Relaxed structures: NbTiO4

In NbTiO4, every Ti atom was replaced by V, Mo or Hf. Each began in the structure of NbTiO4, and the atoms and the lattice relaxed within its symmetry.

NbMoO4 (Cmmm), held on the lattice of NbTiO4, spin-polarized, relaxed in PBE (VASP):
{"group": "Cmmm", "cell": {"a": 6.683, "b": 6.822, "c": 2.987}, "sites": [["Mo", "2d", 0, 0, 0.5], ["Nb", "2b", 0, 0.5, 0], ["O", "4g", 0.2055, 0, 0], ["O", "4j", 0, 0.2951, 0.5]]}
